LaCe3Ni4Bi4 (P-43m)

This crystal was derived from LaNiBi (F-43m) by replacing 75% of the La by Ce in an ordered pattern.

How was it computed?
PBEsol: plane-wave DFT (VASP), gave the structure
PBEsol+SOC: plane-wave DFT (VASP), at the PBEsol geometry
PET-OMat-S: machine-learned potential, relaxed for itself

Computing times, on virtual CPUs of a shared Intel Xeon server
Method | k-points | One run
PBEsol (VASP) | 5×5×5 | not given
PBEsol+SOC (VASP) | 5×5×5 | not given
r2SCAN (GPAW) | 5×5×5 | 44 min on 8 CPUs
HSE06 (VASP) | 3×3×3 | not given
PET-OMat-S | n/a | under 1 s on 1 CPU
One run is the wall time to compute the 12-atom cell from scratch, at fixed geometry with those k-points, plus any analysis of its bands, orbitals and charges, which differs between methods.

The density of states is a broadened average over interpolated bands, and can be 20% or more from the value at the Fermi level itself. The spins were started parallel, and another order may lie lower.

Where are the atoms?
data_LaCe3Ni4Bi4
_symmetry_space_group_name_H-M 'P-43m'
_symmetry_Int_Tables_number 215
_cell_length_a 6.531
_cell_length_b 6.531
_cell_length_c 6.531
_cell_angle_alpha 90
_cell_angle_beta 90
_cell_angle_gamma 90
loop_
_atom_site_label
_atom_site_fract_x
_atom_site_fract_y
_atom_site_fract_z
Ni1 0.2554 0.2554 0.2554
La1 0 0 0
Ce1 0 0.5 0.5
Bi1 0.5 0.5 0.5
Bi2 0 0 0.5

What does the calculation predict?
Property | Method and value
Formation energy (eV/atom) | PBEsol gives −0.613, PET-OMat-S gives −0.615
Spin moment per atom (μB) | PBEsol gives 0.22, PBEsol+SOC gives 0.20
Volume per atom (Å³) | PBEsol gives 23.21, PET-OMat-S gives 24.35
Bulk modulus (GPa) | PET-OMat-S gives 73
Density of states within 0.4 eV of E_F (states/eV per atom) | PBEsol+SOC gives 1.88

It has no band gap in PBEsol.

What is known of its stability?
At 0 K, PET-OMat-S finds no imaginary vibration at the zone centre. Its PBEsol energy of mixing from LaNiBi and CeNiBi in the F-43m structure is +5 meV/atom.